Crystal record: Rb3TlSi2Se6 (P1)

This crystal was built from Tl2SiSe3 (P-1) by replacing 75% of the Tl by Rb in an ordered pattern.

How was it computed?
The geometry is from r2SCAN (our DFT code, 500 eV cutoff). Single-point runs followed with the hybrid HSE06 (VASP). Values from PBEsol (our DFT code) follow a separate relaxation.

Computing times, on virtual CPUs of a shared Intel Xeon server
Method | k-points | One run
r2SCAN (our DFT code) | 4×4×3 | 4.9 min on 2 CPUs
PBEsol (our DFT code) | 4×4×3 | 2.8 min on 2 CPUs
HSE06 (VASP) | 2×3×2 | not given
DD-r2SCANH (our DFT code) | 2×3×2 | 4.1 min on 2 CPUs
One run is the wall time to compute the 12-atom cell from scratch, at fixed geometry with those k-points, plus any analysis of its bands, orbitals and charges, which differs between methods. One run of DD-r2SCANH (our DFT code) leaves out the run for its permittivity.

Spin-orbit coupling is left out of the properties listed below, though the crystal holds Tl.

Where are the atoms?
The crystal is triclinic (P1). Its primitive cell in POSCAR format:
Rb3TlSi2Se6
1.0
-7.6966 0.0894 0.2564
3.1268 -6.3769 -0.1501
-0.2127 3.644 8.1859
Si Se Rb Tl
2 6 3 1
Direct
0.4487 0.0638 0.1809
0.5489 0.9382 0.8191
0.1406 0.9398 0.2401
0.8617 0.0711 0.7795
0.3206 0.7232 0.5979
0.6766 0.2849 0.4028
0.4871 0.75 0.9966
0.4901 0.2424 0.0034
0.0766 0.3791 0.1834
0.9292 0.6236 0.8193
0.7006 0.783 0.3712
0.3193 0.201 0.6057

What does the calculation predict?
Property | r2SCAN | HSE06 | PBEsol
Band gap (eV) | 2.52 | 2.98 | 2.04
Formation energy (eV/atom) | −1.014 | n/a | −0.839
Volume per atom (Å³) | 33.15 | n/a | 31.87
Bulk modulus (GPa) | n/a | n/a | 13

In r2SCAN the gap is nearly direct; the valence edge is mainly Se p. The hybrid DD-r2SCANH in our DFT code disagrees on the band gap, giving 3.77 eV.

What is known of its stability?
At 0 K, r2SCAN finds a vibration that is very soft or unstable. Its r2SCAN energy of mixing from Tl2SiSe3 and Rb2SiSe3 in the P-1 structure is −5 meV/atom.